Relaxed structures: SnSe2

Sheets with different numbers of (0001) layers were taken from layered SnSe2, stacked as in the bulk. Each sheet stands free in vacuum, and its atoms and in-plane lattice relaxed.

A sheet of SnSe2 (P-3m1), 5 layers, relaxed in PBE+D3(BJ) (GPAW):
15
Lattice="3.8299 0 0 -1.915 3.3168 0 0 0 40.1822" pbc="T T F"
Se 1.915 1.106 6.439
Sn 0 0 8.034
Se 0 2.211 9.629
Se 1.915 1.106 12.461
Sn 0 0 14.055
Se 0 2.211 15.649
Se 1.915 1.106 18.497
Sn 0 0 20.091
Se 0 2.211 21.685
Se 1.915 1.106 24.534
Sn 0 0 26.128
Se 0 2.211 27.722
Se 1.915 1.106 30.553
Sn 0 0 32.148
Se 0 2.211 33.743
